Relaxed structures: Pt6GaGe

One point defect at a time was put into Pt6GaGe: Ga vacancy; Ga-on-Ge antisite. The perfect cell has 32 atoms. Its lattice was held, and the atoms relaxed.

A neutral Ga vacancy in Pt6GaGe (I-42m), 32-atom cell, relaxed in r2SCAN (VASP):
{"group": "I-4m2", "cell": {"a": 7.805, "c": 15.912}, "sites": [["Ga", "2b", 0, 0, 0.5], ["Ga", "2c", 0, 0.5, 0.25], ["Ga", "2d", 0, 0.5, 0.75], ["Ge", "4e", 0, 0, 0.2476], ["Ge", "4f", 0, 0.5, 0.0005], ["Pt", "8g", 0.2489, 0.2489, 0], ["Pt", "8h", 0.2499, 0.2501, 0.25], ["Pt", "8i", 0, 0.1952, 0.8752], ["Pt", "8i", 0, 0.1974, 0.3722], ["Pt", "8i", 0, 0.2985, 0.1211], ["Pt", "8i", 0, 0.3034, 0.6225]]}

A neutral Ga vacancy in Pt6GaGe (I-42m), 32-atom cell, relaxed in PBEsol (VASP):
{"group": "I-4m2", "cell": {"a": 7.755, "c": 15.826}, "sites": [["Ga", "2b", 0, 0, 0.5], ["Ga", "2c", 0, 0.5, 0.25], ["Ga", "2d", 0, 0.5, 0.75], ["Ge", "4e", 0, 0, 0.2477], ["Ge", "4f", 0, 0.5, 0.0005], ["Pt", "8g", 0.2485, 0.2485, 0], ["Pt", "8h", 0.2499, 0.2501, 0.75], ["Pt", "8i", 0, 0.1997, 0.8755], ["Pt", "8i", 0, 0.2021, 0.3725], ["Pt", "8i", 0, 0.294, 0.1214], ["Pt", "8i", 0, 0.2988, 0.6226]]}

A neutral Ga-on-Ge antisite in Pt6GaGe (I-42m), 32-atom cell, relaxed in r2SCAN (VASP):
{"group": "I-4m2", "cell": {"a": 7.805, "c": 15.912}, "sites": [["Ga", "2b", 0, 0, 0.5], ["Ga", "4e", 0, 0, 0.2498], ["Ga", "4f", 0, 0.5, 0.5007], ["Ge", "2a", 0, 0, 0], ["Ge", "2c", 0, 0.5, 0.25], ["Ge", "2d", 0, 0.5, 0.75], ["Pt", "8g", 0.2494, 0.2494, 0.5], ["Pt", "8h", 0.2482, 0.2518, 0.25], ["Pt", "8i", 0, 0.1995, 0.1224], ["Pt", "8i", 0, 0.2009, 0.6244], ["Pt", "8i", 0, 0.2992, 0.3741], ["Pt", "8i", 0, 0.3001, 0.8722]]}

A neutral Ga-on-Ge antisite in Pt6GaGe (I-42m), 32-atom cell, relaxed in PBEsol (VASP):
{"group": "I-4m2", "cell": {"a": 7.755, "c": 15.826}, "sites": [["Ga", "2b", 0, 0, 0.5], ["Ga", "4e", 0, 0, 0.25], ["Ga", "4f", 0, 0.5, 0.5006], ["Ge", "2a", 0, 0, 0], ["Ge", "2c", 0, 0.5, 0.25], ["Ge", "2d", 0, 0.5, 0.75], ["Pt", "8g", 0.2495, 0.2495, 0.5], ["Pt", "8h", 0.2484, 0.2516, 0.25], ["Pt", "8i", 0, 0.2047, 0.1227], ["Pt", "8i", 0, 0.2062, 0.6244], ["Pt", "8i", 0, 0.2939, 0.3742], ["Pt", "8i", 0, 0.2948, 0.8726]]}
